Computed properties of BaFe2P2Br2 (C2/m)

The starting structure is that of BaFe2S4 (I4/m), with S replaced by equal parts of P and Br in one ordered arrangement.

Method
GPAW relaxed the cell in PBEsol, with GPAW's PBE PAW data sets, plane waves to 550 eV, Gaussian smearing of 0.1 eV. That geometry also served for PBEsol+U (VASP; U = 4.3 eV on Fe d).

Computing times, on virtual CPUs of a shared server
Method | k-points | One run
PBEsol (GPAW) | 8×8×7 | 6.6 min on 8 CPUs
PBEsol+U (VASP) | 8×8×7 | not given
r2SCAN (VASP) | 8×8×7 | not given
One run is the wall time to compute the 7-atom cell from scratch, at fixed geometry with those k-points, plus any analysis of its bands, orbitals and charges, which differs between methods.

A machine-learned potential finds that this structure, once disturbed, distorts and gains at least 128 meV per atom. The density of states is a broadened average over interpolated bands, and can be 20% or more from the value at the Fermi level itself. The orbitals' densities at the program's own Fermi level add up to more than the PBEsol density of states. Two such values in three are over 10% too low, and some by half. The formation energy's elemental references include the Br2 molecule and orthorhombic P. Bulk BaFe2P2Br2 was computed with parallel spins. At its relaxed geometry under PBEsol, one antiparallel start ends within 15 meV per magnetic atom, so the true order is left open.

Structure
The crystal is monoclinic (C2/m). Its primitive cell in JSON:
{"lattice_angstrom": [[5.7166, -2.5845, -0.1739], [5.7166, 2.5845, -0.1739], [-5.8664, 0.0, 5.3314]], "species": ["P", "P", "Fe", "Fe", "Br", "Br", "Ba"], "fractional": [[0.6008, 0.6008, 0.8019], [0.3992, 0.3992, 0.1981], [0.7462, 0.2538, 0.5], [0.2538, 0.7462, 0.5], [0.23, 0.23, 0.616], [0.77, 0.77, 0.384], [0.0, 0.0, 0.0]]}

Properties
Method | Formation energy (eV/atom) | Spin moment per atom (μB) | Volume per atom (Å³) | Density of states at E_F (states/eV per atom)
PBEsol | −0.549 | 0.38 | 21.75 | 0.37
PBEsol+U | n/a | 0.71 | n/a | 0.43

It has no band gap in PBEsol, and the states at the Fermi level are mainly Fe d. r2SCAN in the program VASP disagrees on the density of states at E_F, giving 0.66 states/eV per atom. The machine-learned potential MACE-MPA-0 disagrees on the volume per atom, giving 23.33 Å³. Local-orbital PBE in the program SIESTA has no result, as its relaxation didn't settle in 14 steps.

Stability
At 0 K, the machine-learned potential MACE-MPA-0 finds almost no stiffness against one strain.